Crystal record: Ag3Si (Cmmm)

This crystal was modelled from Cu3Si (Cmmm) by replacing Cu by Ag.

r2SCAN: meta-GGA DFT (our DFT code), gave the structure
PBEsol: plane-wave DFT (our DFT code), relaxed for itself

Computing times, on virtual CPUs of a shared AMD EPYC server
Method | k-points | One run
r2SCAN (our DFT code) | 9×9×13 | 66 s on 1 CPU
r2SCAN (VASP) | 9×9×13 | not given
PBEsol (our DFT code) | 9×9×13 | 36 s on 1 CPU
r2SCAN+SOC (our DFT code) | 9×9×13 | 1.7 min on 1 CPU
HSE06 (our DFT code) | 7×7×11 | 38 s on 4 CPUs
One run is the wall time to compute the 4-atom cell from scratch, at fixed geometry with those k-points, plus any analysis of its bands, orbitals and charges, which differs between methods.

The plasma energy is the unscreened one, from the bands' slopes on the Fermi surface, which was sampled on a fine grid of its own, and not on the k-mesh. It is not the plasmon's energy, which is shifted by transitions between bands. Among metals that have been measured, Drude fits to optical data mostly come within 10% of such values for simple and noble metals. They are up to about 40% lower for transition metals and their compounds, and lower still for strongly correlated ones. The mean over directions is a root mean square. The product ρλ of resistivity and mean free path follows from the Fermi surface alone, which was sampled on a fine grid of its own, and not on the k-mesh. It assumes one mean free path λ for all electrons, and gives neither ρ nor λ by itself. The smaller it is, the less resistivity a thin film's or wire's surfaces add. As a guide to real films it is rough: among metals that have been measured, fits to resistivity against thickness match it for some, and are larger for most, at times tenfold. The mean over directions is a harmonic one.

{"space_group": "Cmmm (No. 65)", "abc_angstrom": [5.623, 8.333, 2.859], "angles": [90, 90, 90], "sites": [["Si", "2b", 0, 0.5, 0], ["Ag", "2a", 0, 0, 0], ["Ag", "4f", 0.25, 0.25, 0.5]]}

At 0 K, PBEsol finds an imaginary vibration in a supercell of 80 atoms, which may only come from too few k-points. In r2SCAN it is unstable against its elements.

Formation energy (eV/atom): r2SCAN gives 0.248, PBEsol gives 0.147
Volume per atom (Å³): r2SCAN gives 16.75, PBEsol gives 16.18
Drude plasma energy (mean over directions), in eV: r2SCAN gives 7.78, PBEsol gives 7.60
Resistivity times mean free path, ρλ (mean over directions), in 10⁻¹⁶ Ω m²: r2SCAN gives 9.40, PBEsol gives 9.44

It has no band gap in r2SCAN. It has none in HSE06 either.